Computed properties of TaMo5 (P-3m1)

The starting structure is a calculated one from the Alexandria database (agm003203969).

r2SCAN: meta-GGA DFT (our DFT code), gave the structure
HSE06: hybrid DFT (our DFT code), relaxed for itself

Computing times, on virtual CPUs of a shared AMD EPYC server
Method | k-points | One run
r2SCAN (our DFT code) | 9×9×7 | 31 s on 1 CPU
TPSS (VASP) | 9×9×7 | not given
OFR2 (VASP) | 9×9×7 | not given
HSE06 (our DFT code) | 7×7×6 | 71 s on 4 CPUs
One run is the wall time to compute the 6-atom cell from scratch, at fixed geometry with those k-points, plus any analysis of its bands, orbitals and charges, which differs between methods.

The plasma energy is the unscreened one, from the bands' slopes on the Fermi surface, which was sampled on a fine grid of its own, and not on the k-mesh. It is not the plasmon's energy, which is shifted by transitions between bands. Among metals that have been measured, Drude fits to optical data mostly come within 10% of such values for simple and noble metals. They are up to about 40% lower for transition metals and their compounds, and lower still for strongly correlated ones. The mean over directions is a root mean square. Spin-orbit coupling can matter with Ta: in tests on metals with 5d elements, it lowered the plasma energy by 5% typically and 17% at most. The resistivity is only the part that phonons cause in a perfect, ordered crystal, by the Boltzmann equation with harmonic phonons and no thermal expansion. In tests, half of 74 compounds measured 1.1 to 2 times r2SCAN's value, or 1.2 to 2.1 times PBEsol's, in part from their defects. A quarter measured more, carbides often several times as much, and a few about a third less than was computed. Spin-orbit coupling is left out, and can matter with Ta: in tests with Ta, W, Re, Ir and Pt, leaving it out put the resistivity 4 to 36% low. The mean over directions is the inverse of the mean conductivity, and is near a polycrystal's value. HSE06 tends to make a metal's bands too wide and its moments too large, so a GGA is often nearer to measurement.

The crystal is trigonal (P-3m1). Its primitive cell in POSCAR format:
TaMo5
1.0
4.4933 0 0
-2.2466 3.8913 0
0 0 5.4807
Mo Ta
5 1
Direct
0 0 0.5
0.3333 0.6667 0.1702
0.6667 0.3333 0.8298
0.3333 0.6667 0.6683
0.6667 0.3333 0.3317
0 0 0

Formation energy (eV/atom): r2SCAN gives −0.088, HSE06 gives −0.080
Volume per atom (Å³): r2SCAN gives 15.97, HSE06 gives 15.79
Resistivity from phonons at 300 K (mean over directions), in μΩ cm: r2SCAN gives 4.99
Drude plasma energy (mean over directions), in eV: r2SCAN gives 7.58

It has no band gap in r2SCAN, and the states at the Fermi level are mainly Mo d. It has none in HSE06 either.

At 0 K, r2SCAN finds no imaginary vibration in a supercell of 108 atoms.